Cubic MgZr3N4 from first principles

MgZr3N4 was built from MgHf3N4 (Pm-3m) by replacing Hf by Zr.

We optimised the atoms and lattice with plane-wave r2SCAN in our DFT code, keeping the symmetry. For comparison we relaxed it with the hybrid HSE06 (our DFT code), PBEsol (our DFT code) and the hybrid HISS+SOC (our DFT code).

Computing times, on virtual CPUs of a shared AMD EPYC server
Method | k-points | One run
r2SCAN (our DFT code) | 9×9×9 | 21 s on 1 CPU
r2SCAN (VASP) | 9×9×9 | not given
PBEsol (our DFT code) | 9×9×9 | 17 s on 1 CPU
rSCAN (VASP) | 9×9×9 | not given
HSE06 (our DFT code) | 7×7×7 | 38 s on 4 CPUs
HISS+SOC (our DFT code) | 7×7×7 | 93 s on 12 CPUs
RPA@r2SCAN (VASP) | n/a | not given
One run is the wall time to compute the 8-atom cell from scratch, at fixed geometry with those k-points, plus any analysis of its bands, orbitals and charges, which differs between methods. The RPA's time for a cell covers about twenty starts of its program, on the primitive cell and several k-meshes, which count as one run.

HSE06 tends to make a metal's bands too wide and its moments too large, so a GGA is often nearer to measurement. HISS+SOC tends to make a metal's bands too wide and its moments too large, so a GGA is often nearer to measurement. HISS is a doubly range-separated hybrid on PBE, with exact exchange only at middle range. The density of states is a broadened average over interpolated bands, and can be 20% or more from the value at the Fermi level itself.

The crystal is cubic (Pm-3m). Its primitive cell in fractional coordinates:
a, b, c = 4.538, 4.538, 4.538 Å; α, β, γ = 90°, 90°, 90°
N 0.5 0.5 0.5
N 0.5 0 0
N 0 0.5 0
N 0 0 0.5
Mg 0 0 0
Zr 0 0.5 0.5
Zr 0.5 0 0.5
Zr 0.5 0.5 0

Property | r2SCAN | HSE06 | PBEsol | HISS+SOC
Formation energy (eV/atom) | −1.816 | −1.698 | −1.755 | n/a
Volume per atom (Å³) | 11.68 | 11.53 | 11.48 | 11.46
Bulk modulus (GPa) | 244 | 253 | 247 | 264
Density of states at E_F (states/eV per atom) | 0.16 | 0.14 | 0.17 | 0.13
Shear modulus (GPa) | 173 | 176 | 173 | 185
Debye temperature from elasticity (K) | 760 | 766 | 760 | 784
Highest phonon at Γ (cm⁻¹) | n/a | 540 | 528 | n/a

It has no band gap in r2SCAN, and the states at the Fermi level are mainly Zr d and N p. It has none in HSE06 or HISS+SOC either.

At 0 K, PBEsol finds no imaginary vibration at the zone centre. The RPA's numerical error is about 5 meV per atom in a crystal with a clear gap and 15 in one without, or at times three times that, so it doesn't resolve smaller differences. In RPA@r2SCAN (VASP), at the r2SCAN geometry, this crystal's formation energy from the elements is −1.713 eV/atom.